Relaxed structures: WSiC2

In WSiC2, every Si atom was replaced by V or Ge. Each began in the structure of WSiC2, and the atoms and the lattice relaxed within its symmetry.

WVC2 (R3m), relaxed in PBEsol:
{"group": "R3m", "cell": {"a": 3.219, "c": 15.886}, "sites": [["C", "3a", 0, 0, 0.5043], ["C", "3a", 0, 0, 0.9964], ["V", "3a", 0, 0, 0.6273], ["W", "3a", 0, 0, 0.122]]}

WGeC2 (R3m), relaxed in PBEsol:
{"group": "R3m", "cell": {"a": 3.166, "c": 17.122}, "sites": [["C", "3a", 0, 0, 0.5053], ["C", "3a", 0, 0, 0.9983], ["Ge", "3a", 0, 0, 0.626], ["W", "3a", 0, 0, 0.1204]]}

WGeC2 (R3m), held on the lattice of WSiC2, relaxed in r2SCAN:
{"group": "R3m", "cell": {"a": 3.1, "c": 16.753}, "sites": [["C", "3a", 0, 0, 0.003], ["C", "3a", 0, 0, 0.493], ["Ge", "3a", 0, 0, 0.3743], ["W", "3a", 0, 0, 0.8797]]}

WGeC2 (R3m), held on the lattice of WSiC2, relaxed in PBEsol:
{"group": "R3m", "cell": {"a": 3.087, "c": 16.739}, "sites": [["C", "3a", 0, 0, 0.0026], ["C", "3a", 0, 0, 0.4928], ["Ge", "3a", 0, 0, 0.3746], ["W", "3a", 0, 0, 0.8801]]}
